Relaxed structures: LaSi2TaO8

Films of LaSi2TaO8 with (100) faces were cut to different thicknesses. Each has the bulk's composition, and bare surfaces. The in-plane lattice was held at the bulk's, and all atoms relaxed.

The (100) surface of LaSi2TaO8 (I-4m2), 3.5 Å film, relaxed in PBE (VASP):
12
Lattice="6.9321 0 0 0 6.0311 0 0 0 15.7339" pbc="T T F"
O 3.466 5.099 6.562
O 0 5.713 6.658
Si 3.466 0.02 7.867
O 2.076 1.027 7.867
O 4.856 1.027 7.867
Ta 0 1.157 7.867
La 3.466 3.216 7.867
O 1.147 3.327 7.867
O 5.785 3.327 7.867
Si 0 4.477 7.867
O 0 5.713 9.076
O 3.466 5.099 9.172

The (100) surface of LaSi2TaO8 (I-4m2), 6.9 Å film, relaxed in PBE (VASP):
24
Lattice="6.9321 0 0 0 6.0311 0 0 0 19.1999" pbc="T T F"
O 0 5.94 6.574
O 3.466 5.055 6.832
O 1.137 3.283 7.397
O 5.795 3.283 7.397
Si 0 4.524 7.51
Ta 0 1.435 7.877
La 3.466 3.071 7.922
Si 3.466 0.038 8.054
O 2.109 1.011 8.054
O 4.823 1.011 8.054
O 0 5.478 8.885
O 3.466 5.075 9.45
O 0 2.06 9.75
O 3.466 2.462 10.315
Si 0 3.053 11.146
O 1.357 4.026 11.146
O 5.575 4.026 11.146
La 0 0.055 11.278
Ta 3.466 4.451 11.323
Si 3.466 1.508 11.69
O 2.329 0.267 11.803
O 4.603 0.267 11.803
O 0 2.039 12.368
O 3.466 2.925 12.626

The (100) surface of LaSi2TaO8 (I-4m2), 10.4 Å film, relaxed in PBE (VASP):
36
Lattice="6.9321 0 0 0 6.0311 0 0 0 22.666" pbc="T T F"
O 0 5.965 6.672
O 3.466 5.167 6.788
O 1.129 3.3 7.496
O 5.803 3.3 7.496
Si 0 4.533 7.591
La 3.466 3.116 7.772
Ta 0 1.421 8.012
Si 3.466 0.065 8.086
O 2.093 1.036 8.118
O 4.839 1.036 8.118
O 0 5.465 8.967
O 3.466 5.033 9.381
O 0 2 9.959
O 3.466 2.664 10.157
O 2.287 0.358 11.333
O 4.645 0.358 11.333
Si 3.466 1.503 11.333
Si 0 2.96 11.333
O 1.351 3.9 11.333
O 5.581 3.9 11.333
Ta 3.466 4.474 11.333
La 0 5.923 11.333
O 3.466 2.664 12.509
O 0 2 12.707
O 3.466 5.033 13.285
O 0 5.465 13.699
O 2.093 1.036 14.548
O 4.839 1.036 14.548
Si 3.466 0.065 14.58
Ta 0 1.421 14.654
La 3.466 3.116 14.894
Si 0 4.533 15.075
O 1.129 3.3 15.17
O 5.803 3.3 15.17
O 3.466 5.167 15.878
O 0 5.965 15.994
